Relaxed structures: Ti4ZnInO2

Biaxial strain was applied to Ti4ZnInO2 in the (10-10) plane. Positive strain is tensile. Indices refer to the conventional cell of the ordered crystal (P-6m2). The atoms and the rest of the lattice relaxed, so that the only stress is the imposed one.

Ti4ZnInO2 (P-6m2), relaxed in rev-vdW-DF2 (VASP):
{"group": "P-6m2", "cell": {"a": 3.04, "c": 13.618}, "sites": [["In", "1d", "1/3", "2/3", 0.5], ["O", "2i", "2/3", "1/3", 0.24], ["Ti", "2g", 0, 0, 0.3268], ["Ti", "2h", "1/3", "2/3", 0.1568], ["Zn", "1a", 0, 0, 0]]}

Ti4ZnInO2 (P-6m2), relaxed in vdW-DF3-opt1 (Quantum ESPRESSO):
{"group": "P-6m2", "cell": {"a": 3.026, "c": 13.509}, "sites": [["In", "1d", "1/3", "2/3", 0.5], ["O", "2i", "2/3", "1/3", 0.2396], ["Ti", "2g", 0, 0, 0.3265], ["Ti", "2h", "1/3", "2/3", 0.1563], ["Zn", "1a", 0, 0, 0]]}

Ti4ZnInO2 (P-6m2), relaxed in r2SCAN+D3(BJ)-ATM+SOC (our DFT code):
{"group": "P-6m2", "cell": {"a": 3.005, "c": 13.735}, "sites": [["In", "1d", "1/3", "2/3", 0.5], ["O", "2i", "2/3", "1/3", 0.2396], ["Ti", "2g", 0, 0, 0.328], ["Ti", "2h", "1/3", "2/3", 0.1552], ["Zn", "1a", 0, 0, 0]]}

Ti4ZnInO2 (P-6m2), relaxed in HISS (our DFT code):
{"group": "P-6m2", "cell": {"a": 2.989, "c": 13.772}, "sites": [["In", "1d", "1/3", "2/3", 0.5], ["O", "2i", "2/3", "1/3", 0.2398], ["Ti", "2g", 0, 0, 0.3285], ["Ti", "2h", "1/3", "2/3", 0.157], ["Zn", "1a", 0, 0, 0]]}

Ti4ZnInO2 (P-6m2), -2.4% biaxial strain in the (10-10) plane, relaxed in r2SCAN (our DFT code):
{"group": "Amm2", "cell": {"a": 13.447, "b": 2.944, "c": 5.342}, "sites": [["In", "2b", 0.5, 0, 0.3223], ["O", "4c", 0.2393, 0, 0.6666], ["Ti", "4c", 0.155, 0, 0.3375], ["Ti", "4c", 0.3275, 0, 0.9951], ["Zn", "2a", 0, 0, 0.0125]]}

Ti4ZnInO2 (P-6m2), -2.4% biaxial strain in the (10-10) plane, relaxed in PBEsol (our DFT code):
{"group": "Amm2", "cell": {"a": 13.189, "b": 2.946, "c": 5.346}, "sites": [["In", "2b", 0.5, 0, 0.3228], ["O", "4c", 0.2398, 0, 0.6666], ["Ti", "4c", 0.1565, 0, 0.3368], ["Ti", "4c", 0.3262, 0, 0.996], ["Zn", "2a", 0, 0, 0.0118]]}

Ti4ZnInO2 (P-6m2), -2.4% biaxial strain in the (10-10) plane, relaxed in r2SCAN+D3(BJ)-ATM+SOC (our DFT code):
{"group": "Amm2", "cell": {"a": 13.407, "b": 2.932, "c": 5.323}, "sites": [["In", "2b", 0.5, 0, 0.3219], ["O", "4c", 0.2393, 0, 0.6667], ["Ti", "4c", 0.1546, 0, 0.3377], ["Ti", "4c", 0.3277, 0, 0.995], ["Zn", "2a", 0, 0, 0.0128]]}

Ti4ZnInO2 (P-6m2), -2.4% biaxial strain in the (10-10) plane, relaxed in HISS (our DFT code):
{"group": "Amm2", "cell": {"a": 13.439, "b": 2.918, "c": 5.281}, "sites": [["In", "2b", 0.5, 0, 0.3214], ["O", "4c", 0.2394, 0, 0.6674], ["Ti", "4c", 0.1563, 0, 0.338], ["Ti", "4c", 0.3282, 0, 0.9941], ["Zn", "2a", 0, 0, 0.013]]}

Ti4ZnInO2 (P-6m2), -1.2% biaxial strain in the (10-10) plane, relaxed in r2SCAN (our DFT code):
{"group": "Amm2", "cell": {"a": 13.613, "b": 2.98, "c": 5.282}, "sites": [["In", "2b", 0.5, 0, 0.328], ["O", "4c", 0.2394, 0, 0.6666], ["Ti", "4c", 0.1552, 0, 0.3354], ["Ti", "4c", 0.3277, 0, 0.9976], ["Zn", "2a", 0, 0, 0.0062]]}

Ti4ZnInO2 (P-6m2), -1.2% biaxial strain in the (10-10) plane, relaxed in PBEsol (Quantum ESPRESSO):
{"group": "Amm2", "cell": {"a": 13.347, "b": 2.982, "c": 5.285}, "sites": [["In", "2b", 0.5, 0, 0.3281], ["O", "4c", 0.2399, 0, 0.6666], ["Ti", "4c", 0.1568, 0, 0.3352], ["Ti", "4c", 0.3264, 0, 0.9979], ["Zn", "2a", 0, 0, 0.0059]]}

Ti4ZnInO2 (P-6m2), -1.2% biaxial strain in the (10-10) plane, relaxed in r2SCAN+D3(BJ)-ATM+SOC (our DFT code):
{"group": "Amm2", "cell": {"a": 13.572, "b": 2.968, "c": 5.262}, "sites": [["In", "2b", 0.5, 0, 0.3278], ["O", "4c", 0.2394, 0, 0.6666], ["Ti", "4c", 0.1549, 0, 0.3355], ["Ti", "4c", 0.3279, 0, 0.9975], ["Zn", "2a", 0, 0, 0.0064]]}

Ti4ZnInO2 (P-6m2), +1.2% biaxial strain in the (10-10) plane, relaxed in r2SCAN (our DFT code):
{"group": "Amm2", "cell": {"a": 13.943, "b": 3.052, "c": 5.176}, "sites": [["In", "2b", 0.5, 0, 0.3378], ["O", "4c", 0.2397, 0, 0.6668], ["Ti", "4c", 0.156, 0, 0.3319], ["Ti", "4c", 0.3277, 0, 0.0018], ["Zn", "2a", 0, 0, 0.9946]]}

Ti4ZnInO2 (P-6m2), +1.2% biaxial strain in the (10-10) plane, relaxed in PBEsol (our DFT code):
{"group": "Amm2", "cell": {"a": 13.675, "b": 3.055, "c": 5.173}, "sites": [["In", "2b", 0.5, 0, 0.6618], ["O", "4c", 0.2402, 0, 0.3332], ["Ti", "4c", 0.1577, 0, 0.6684], ["Ti", "4c", 0.3262, 0, 0.998], ["Zn", "2a", 0, 0, 0.0057]]}

Ti4ZnInO2 (P-6m2), +1.2% biaxial strain in the (10-10) plane, relaxed in r2SCAN+D3(BJ)-ATM+SOC (our DFT code):
{"group": "Amm2", "cell": {"a": 13.902, "b": 3.041, "c": 5.156}, "sites": [["In", "2b", 0.5, 0, 0.338], ["O", "4c", 0.2397, 0, 0.6668], ["Ti", "4c", 0.1556, 0, 0.3318], ["Ti", "4c", 0.328, 0, 0.0019], ["Zn", "2a", 0, 0, 0.9944]]}

Ti4ZnInO2 (P-6m2), +1.2% biaxial strain in the (10-10) plane, relaxed in HISS (our DFT code):
{"group": "Amm2", "cell": {"a": 13.935, "b": 3.025, "c": 5.14}, "sites": [["In", "2b", 0.5, 0, 0.6627], ["O", "4c", 0.24, 0, 0.3333], ["Ti", "4c", 0.1575, 0, 0.6678], ["Ti", "4c", 0.3284, 0, 0.9984], ["Zn", "2a", 0, 0, 0.0049]]}

Ti4ZnInO2 (P-6m2), +2.4% biaxial strain in the (10-10) plane, relaxed in r2SCAN (our DFT code):
{"group": "Amm2", "cell": {"a": 14.109, "b": 3.089, "c": 5.135}, "sites": [["In", "2b", 0.5, 0, 0.6586], ["O", "4c", 0.2399, 0, 0.333], ["Ti", "4c", 0.1565, 0, 0.6691], ["Ti", "4c", 0.3276, 0, 0.9969], ["Zn", "2a", 0, 0, 0.0101]]}

Ti4ZnInO2 (P-6m2), +2.4% biaxial strain in the (10-10) plane, relaxed in PBEsol (our DFT code):
{"group": "Amm2", "cell": {"a": 13.837, "b": 3.091, "c": 5.127}, "sites": [["In", "2b", 0.5, 0, 0.3421], ["O", "4c", 0.2403, 0, 0.667], ["Ti", "4c", 0.1582, 0, 0.3304], ["Ti", "4c", 0.326, 0, 0.0035], ["Zn", "2a", 0, 0, 0.9894]]}

Ti4ZnInO2 (P-6m2), +2.4% biaxial strain in the (10-10) plane, relaxed in rev-vdW-DF2 (VASP):
{"group": "Amm2", "cell": {"a": 13.945, "b": 3.113, "c": 5.163}, "sites": [["In", "2b", 0.5, 0, 0.6578], ["O", "4c", 0.2403, 0, 0.333], ["Ti", "4c", 0.1576, 0, 0.6699], ["Ti", "4c", 0.3268, 0, 0.9961], ["Zn", "2a", 0, 0, 0.0108]]}

Ti4ZnInO2 (P-6m2), +2.4% biaxial strain in the (10-10) plane, relaxed in vdW-DF3-opt1 (Quantum ESPRESSO):
{"group": "Amm2", "cell": {"a": 13.833, "b": 3.099, "c": 5.137}, "sites": [["In", "2b", 0.5, 0, 0.6577], ["O", "4c", 0.2399, 0, 0.333], ["Ti", "4c", 0.157, 0, 0.67], ["Ti", "4c", 0.3264, 0, 0.996], ["Zn", "2a", 0, 0, 0.0108]]}

Ti4ZnInO2 (P-6m2), +2.4% biaxial strain in the (10-10) plane, relaxed in r2SCAN+D3(BJ)-ATM+SOC (our DFT code):
{"group": "Amm2", "cell": {"a": 14.067, "b": 3.077, "c": 5.114}, "sites": [["In", "2b", 0.5, 0, 0.6581], ["O", "4c", 0.2398, 0, 0.333], ["Ti", "4c", 0.1561, 0, 0.6693], ["Ti", "4c", 0.3279, 0, 0.9967], ["Zn", "2a", 0, 0, 0.0105]]}

Ti4ZnInO2 (P-6m2), +2.4% biaxial strain in the (10-10) plane, relaxed in HISS (our DFT code):
{"group": "Amm2", "cell": {"a": 14.1, "b": 3.061, "c": 5.105}, "sites": [["In", "2b", 0.5, 0, 0.3407], ["O", "4c", 0.2402, 0, 0.6668], ["Ti", "4c", 0.1581, 0, 0.3313], ["Ti", "4c", 0.3283, 0, 0.0028], ["Zn", "2a", 0, 0, 0.9907]]}

Ti4ZnInO2 (P-6m2), +2.4% biaxial strain in the (10-10) plane, relaxed in HSE06 (our DFT code):
{"group": "Amm2", "cell": {"a": 14.093, "b": 3.079, "c": 5.128}, "sites": [["In", "2b", 0.5, 0, 0.6589], ["O", "4c", 0.2406, 0, 0.3331], ["Ti", "4c", 0.1594, 0, 0.6692], ["Ti", "4c", 0.3274, 0, 0.9967], ["Zn", "2a", 0, 0, 0.0098]]}

Ti4ZnInO2 (P-6m2), +2.4% biaxial strain in the (10-10) plane, other dimensions held, relaxed in r2SCAN (our DFT code):
{"group": "Amm2", "cell": {"a": 14.109, "b": 3.089, "c": 5.224}, "sites": [["In", "2b", 0.5, 0, 0.6624], ["O", "4c", 0.2398, 0, 0.3332], ["Ti", "4c", 0.1571, 0, 0.668], ["Ti", "4c", 0.3271, 0, 0.9982], ["Zn", "2a", 0, 0, 0.0055]]}

Ti4ZnInO2 (P-6m2), +2.4% biaxial strain in the (10-10) plane, other dimensions held, relaxed in PBEsol (our DFT code):
{"group": "Amm2", "cell": {"a": 13.837, "b": 3.091, "c": 5.228}, "sites": [["In", "2b", 0.5, 0, 0.3378], ["O", "4c", 0.2403, 0, 0.6668], ["Ti", "4c", 0.1591, 0, 0.3318], ["Ti", "4c", 0.3254, 0, 0.0019], ["Zn", "2a", 0, 0, 0.9946]]}

Ti4ZnInO2 (P-6m2), +2.4% biaxial strain in the (10-10) plane, other dimensions held, relaxed in r2SCAN+D3(BJ)-ATM+SOC (our DFT code):
{"group": "Amm2", "cell": {"a": 14.067, "b": 3.077, "c": 5.204}, "sites": [["In", "2b", 0.5, 0, 0.6621], ["O", "4c", 0.2398, 0, 0.3332], ["Ti", "4c", 0.1567, 0, 0.6681], ["Ti", "4c", 0.3273, 0, 0.9982], ["Zn", "2a", 0, 0, 0.0057]]}

Ti4ZnInO2 (P-6m2), +2.4% biaxial strain in the (10-10) plane, other dimensions held, relaxed in HISS (our DFT code):
{"group": "Amm2", "cell": {"a": 14.1, "b": 3.061, "c": 5.178}, "sites": [["In", "2b", 0.5, 0, 0.3378], ["O", "4c", 0.2401, 0, 0.6667], ["Ti", "4c", 0.1586, 0, 0.3321], ["Ti", "4c", 0.3279, 0, 0.0017], ["Zn", "2a", 0, 0, 0.9944]]}
